Computed properties of Zn3STe2 (P-3m1)

Zn3STe2 was derived from Pb3STe2 (P-3m1; itself made from PbTe by substitution) by replacing Pb by Zn.

Structure relaxed by PBE in the program VASP. Relaxed separately: the machine-learned potential PET-OMAD-S.

Computing times, on virtual CPUs of a shared server
Method | k-points | One run
PBE (VASP) | 10×10×4 | 3.1 min on 1 CPU
PET-OMAD-S | n/a | under 1 s on 1 CPU
One run is the wall time to compute the 6-atom cell from scratch, at fixed geometry with those k-points, plus any analysis of its bands, orbitals and charges, which differs between methods.

A machine-learned potential finds that this structure, once disturbed, distorts and gains at least 151 meV per atom. The density of states is a broadened average over interpolated bands, and can be 20% or more from the value at the Fermi level itself. The formation energy's elemental references include the S8 molecule.

The crystal is trigonal (P-3m1). Its primitive cell in POSCAR format:
Zn3STe2
1.0
3.8921 0 0
-1.946 3.3706 0
0 0 9.8292
S Te Zn
1 2 3
Direct
0 0 0
0.6667 0.3333 0.676
0.3333 0.6667 0.324
0 0 0.5
0.6667 0.3333 0.1403
0.3333 0.6667 0.8597

Method | Formation energy (eV/atom) | Volume per atom (Å³) | Bulk modulus (GPa) | Density of states at E_F (states/eV per atom)
PBE | −0.226 | 21.49 | n/a | 0.35
PET-OMAD-S | −0.254 | 20.25 | 71 | n/a

It has no band gap in PBE.

At 0 K, PET-OMAD-S finds it unstable, with imaginary vibration at the zone centre (down to 57i cm⁻¹).